Relaxed structures: CuZrF6

The Cu and Zr atoms of CuZrF6 were arranged in different patterns on the sites that they share. All patterns used one cell of 24 atoms with 6 of these sites, and the atoms and the lattice relaxed.

CuZrF6 (R-3), spin-polarized, relaxed in r2SCAN (VASP):
{"group": "R-3", "cell": {"a": 5.254, "c": 14.05}, "sites": [["Cu", "3a", 0, 0, 0], ["F", "18f", 0.0023, 0.3851, 0.75], ["Zr", "3b", 0, 0, 0.5]]}

CuZrF6 (R-3), spin-polarized, relaxed in PBEsol (GPAW):
{"group": "R-3", "cell": {"a": 5.499, "c": 13.909}, "sites": [["Cu", "3a", 0, 0, 0], ["F", "18f", 0.0005, 0.5724, 0.2497], ["Zr", "3b", 0, 0, 0.5]]}

CuZrF6 (P-3), spin-polarized, unstable to distortion according to a learned potential, relaxed in PBEsol (GPAW):
{"group": "P-3", "cell": {"a": 5.412, "c": 14.232}, "sites": [["Cu", "1a", 0, 0, 0], ["Cu", "2d", "1/3", "2/3", 0.9958], ["F", "6g", 0.0054, 0.6681, 0.0657], ["F", "6g", 0.0058, 0.3612, 0.2554], ["F", "6g", 0.0957, 0.7526, 0.4206], ["Zr", "1b", 0, 0, 0.5], ["Zr", "2d", "1/3", "2/3", 0.3088]]}
